Relaxed structures: Gd3ScO

Biaxial strain was applied to Gd3ScO in the (001) plane. Positive strain is tensile. Indices refer to the conventional cell of the ordered crystal (Pm-3m). The atoms and the rest of the lattice relaxed, so that the only stress is the imposed one.

Gd3ScO (Pm-3m), spin-polarized, not the ground state, relaxed in LDA+U (VASP):
{"group": "Pm-3m", "cell": {"a": 4.789}, "sites": [["Gd", "3c", 0, 0.5, 0.5], ["O", "1b", 0.5, 0.5, 0.5], ["Sc", "1a", 0, 0, 0]]}

Gd3ScO (Pm-3m), spin-polarized, not the ground state, relaxed in r2SCAN (our DFT code):
{"group": "Pm-3m", "cell": {"a": 4.963}, "sites": [["Gd", "3c", 0, 0.5, 0.5], ["O", "1b", 0.5, 0.5, 0.5], ["Sc", "1a", 0, 0, 0]]}

Gd3ScO (Pm-3m), -2.4% biaxial strain in the (001) plane, spin-polarized, not the ground state, relaxed in PBEsol (our DFT code):
{"group": "P4/mmm", "cell": {"a": 4.711, "c": 4.938}, "sites": [["Gd", "1c", 0.5, 0.5, 0], ["Gd", "2e", 0, 0.5, 0.5], ["O", "1d", 0.5, 0.5, 0.5], ["Sc", "1a", 0, 0, 0]]}

Gd3ScO (Pm-3m), -2.4% biaxial strain in the (001) plane, spin-polarized, not the ground state, relaxed in r2SCAN (our DFT code):
{"group": "P4/mmm", "cell": {"a": 4.844, "c": 5.064}, "sites": [["Gd", "1c", 0.5, 0.5, 0], ["Gd", "2e", 0, 0.5, 0.5], ["O", "1d", 0.5, 0.5, 0.5], ["Sc", "1a", 0, 0, 0]]}

Gd3ScO (Pm-3m), -2.4% biaxial strain in the (001) plane, spin-polarized, not the ground state, relaxed in HISS (our DFT code):
{"group": "P4/mmm", "cell": {"a": 4.863, "c": 5.109}, "sites": [["Gd", "1c", 0.5, 0.5, 0], ["Gd", "2e", 0, 0.5, 0.5], ["O", "1d", 0.5, 0.5, 0.5], ["Sc", "1a", 0, 0, 0]]}

Gd3ScO (Pm-3m), -2.4% biaxial strain in the (001) plane, spin-polarized, not the ground state, relaxed in HSE06 (our DFT code):
{"group": "P4/mmm", "cell": {"a": 4.862, "c": 5.111}, "sites": [["Gd", "1c", 0.5, 0.5, 0], ["Gd", "2e", 0, 0.5, 0.5], ["O", "1d", 0.5, 0.5, 0.5], ["Sc", "1a", 0, 0, 0]]}

Gd3ScO (Pm-3m), -1.2% biaxial strain in the (001) plane, spin-polarized, not the ground state, relaxed in PBEsol (our DFT code):
{"group": "P4/mmm", "cell": {"a": 4.769, "c": 4.881}, "sites": [["Gd", "1c", 0.5, 0.5, 0], ["Gd", "2e", 0, 0.5, 0.5], ["O", "1d", 0.5, 0.5, 0.5], ["Sc", "1a", 0, 0, 0]]}

Gd3ScO (Pm-3m), -1.2% biaxial strain in the (001) plane, spin-polarized, not the ground state, relaxed in r2SCAN (our DFT code):
{"group": "P4/mmm", "cell": {"a": 4.904, "c": 5.013}, "sites": [["Gd", "1c", 0.5, 0.5, 0], ["Gd", "2e", 0, 0.5, 0.5], ["O", "1d", 0.5, 0.5, 0.5], ["Sc", "1a", 0, 0, 0]]}

Gd3ScO (Pm-3m), -1.2% biaxial strain in the (001) plane, spin-polarized, not the ground state, relaxed in HISS (our DFT code):
{"group": "P4/mmm", "cell": {"a": 4.923, "c": 5.045}, "sites": [["Gd", "1c", 0.5, 0.5, 0], ["Gd", "2e", 0, 0.5, 0.5], ["O", "1d", 0.5, 0.5, 0.5], ["Sc", "1a", 0, 0, 0]]}

Gd3ScO (Pm-3m), -1.2% biaxial strain in the (001) plane, spin-polarized, not the ground state, relaxed in HSE06 (our DFT code):
{"group": "P4/mmm", "cell": {"a": 4.922, "c": 5.046}, "sites": [["Gd", "1c", 0.5, 0.5, 0], ["Gd", "2e", 0, 0.5, 0.5], ["O", "1d", 0.5, 0.5, 0.5], ["Sc", "1a", 0, 0, 0]]}

Gd3ScO (Pm-3m), +1.2% biaxial strain in the (001) plane, spin-polarized, not the ground state, relaxed in PBEsol (our DFT code):
{"group": "P4/mmm", "cell": {"a": 4.885, "c": 4.775}, "sites": [["Gd", "1c", 0.5, 0.5, 0], ["Gd", "2e", 0, 0.5, 0.5], ["O", "1d", 0.5, 0.5, 0.5], ["Sc", "1a", 0, 0, 0]]}

Gd3ScO (Pm-3m), +1.2% biaxial strain in the (001) plane, spin-polarized, not the ground state, relaxed in r2SCAN (our DFT code):
{"group": "P4/mmm", "cell": {"a": 5.023, "c": 4.913}, "sites": [["Gd", "1c", 0.5, 0.5, 0], ["Gd", "2e", 0, 0.5, 0.5], ["O", "1d", 0.5, 0.5, 0.5], ["Sc", "1a", 0, 0, 0]]}

Gd3ScO (Pm-3m), +1.2% biaxial strain in the (001) plane, spin-polarized, not the ground state, relaxed in HISS (our DFT code):
{"group": "P4/mmm", "cell": {"a": 5.042, "c": 4.923}, "sites": [["Gd", "1c", 0.5, 0.5, 0], ["Gd", "2e", 0, 0.5, 0.5], ["O", "1d", 0.5, 0.5, 0.5], ["Sc", "1a", 0, 0, 0]]}

Gd3ScO (Pm-3m), +1.2% biaxial strain in the (001) plane, spin-polarized, not the ground state, relaxed in HSE06 (our DFT code):
{"group": "P4/mmm", "cell": {"a": 5.042, "c": 4.922}, "sites": [["Gd", "1c", 0.5, 0.5, 0], ["Gd", "2e", 0, 0.5, 0.5], ["O", "1d", 0.5, 0.5, 0.5], ["Sc", "1a", 0, 0, 0]]}

Gd3ScO (Pm-3m), +2.4% biaxial strain in the (001) plane, spin-polarized, not the ground state, relaxed in PBEsol (our DFT code):
{"group": "P4/mmm", "cell": {"a": 4.943, "c": 4.727}, "sites": [["Gd", "1c", 0.5, 0.5, 0], ["Gd", "2e", 0, 0.5, 0.5], ["O", "1d", 0.5, 0.5, 0.5], ["Sc", "1a", 0, 0, 0]]}

Gd3ScO (Pm-3m), +2.4% biaxial strain in the (001) plane, spin-polarized, not the ground state, relaxed in LDA+U (VASP):
{"group": "P4/mmm", "cell": {"a": 4.904, "c": 4.695}, "sites": [["Gd", "1c", 0.5, 0.5, 0], ["Gd", "2e", 0, 0.5, 0.5], ["O", "1d", 0.5, 0.5, 0.5], ["Sc", "1a", 0, 0, 0]]}

Gd3ScO (Pm-3m), +2.4% biaxial strain in the (001) plane, spin-polarized, not the ground state, relaxed in r2SCAN (our DFT code):
{"group": "P4/mmm", "cell": {"a": 5.083, "c": 4.862}, "sites": [["Gd", "1c", 0.5, 0.5, 0], ["Gd", "2e", 0, 0.5, 0.5], ["O", "1d", 0.5, 0.5, 0.5], ["Sc", "1a", 0, 0, 0]]}

Gd3ScO (Pm-3m), +2.4% biaxial strain in the (001) plane, spin-polarized, not the ground state, relaxed in HISS (our DFT code):
{"group": "P4/mmm", "cell": {"a": 5.102, "c": 4.868}, "sites": [["Gd", "1c", 0.5, 0.5, 0], ["Gd", "2e", 0, 0.5, 0.5], ["O", "1d", 0.5, 0.5, 0.5], ["Sc", "1a", 0, 0, 0]]}

Gd3ScO (Pm-3m), +2.4% biaxial strain in the (001) plane, spin-polarized, not the ground state, relaxed in HSE06 (our DFT code):
{"group": "P4/mmm", "cell": {"a": 5.102, "c": 4.866}, "sites": [["Gd", "1c", 0.5, 0.5, 0], ["Gd", "2e", 0, 0.5, 0.5], ["O", "1d", 0.5, 0.5, 0.5], ["Sc", "1a", 0, 0, 0]]}

Gd3ScO (Pm-3m), +2.4% biaxial strain in the (001) plane, other dimensions held, spin-polarized, not the ground state, relaxed in PBEsol (our DFT code):
{"group": "P4/mmm", "cell": {"a": 4.943, "c": 4.827}, "sites": [["Gd", "1c", 0.5, 0.5, 0], ["Gd", "2e", 0, 0.5, 0.5], ["O", "1d", 0.5, 0.5, 0.5], ["Sc", "1a", 0, 0, 0]]}

Gd3ScO (Pm-3m), +2.4% biaxial strain in the (001) plane, other dimensions held, spin-polarized, not the ground state, relaxed in r2SCAN (our DFT code):
{"group": "P4/mmm", "cell": {"a": 5.083, "c": 4.963}, "sites": [["Gd", "1c", 0.5, 0.5, 0], ["Gd", "2e", 0, 0.5, 0.5], ["O", "1d", 0.5, 0.5, 0.5], ["Sc", "1a", 0, 0, 0]]}

Gd3ScO (Pm-3m), +2.4% biaxial strain in the (001) plane, other dimensions held, spin-polarized, not the ground state, relaxed in HISS (our DFT code):
{"group": "P4/mmm", "cell": {"a": 5.102, "c": 4.982}, "sites": [["Gd", "1c", 0.5, 0.5, 0], ["Gd", "2e", 0, 0.5, 0.5], ["O", "1d", 0.5, 0.5, 0.5], ["Sc", "1a", 0, 0, 0]]}

Gd3ScO (Pm-3m), +2.4% biaxial strain in the (001) plane, other dimensions held, spin-polarized, not the ground state, relaxed in HSE06 (our DFT code):
{"group": "P4/mmm", "cell": {"a": 5.102, "c": 4.982}, "sites": [["Gd", "1c", 0.5, 0.5, 0], ["Gd", "2e", 0, 0.5, 0.5], ["O", "1d", 0.5, 0.5, 0.5], ["Sc", "1a", 0, 0, 0]]}
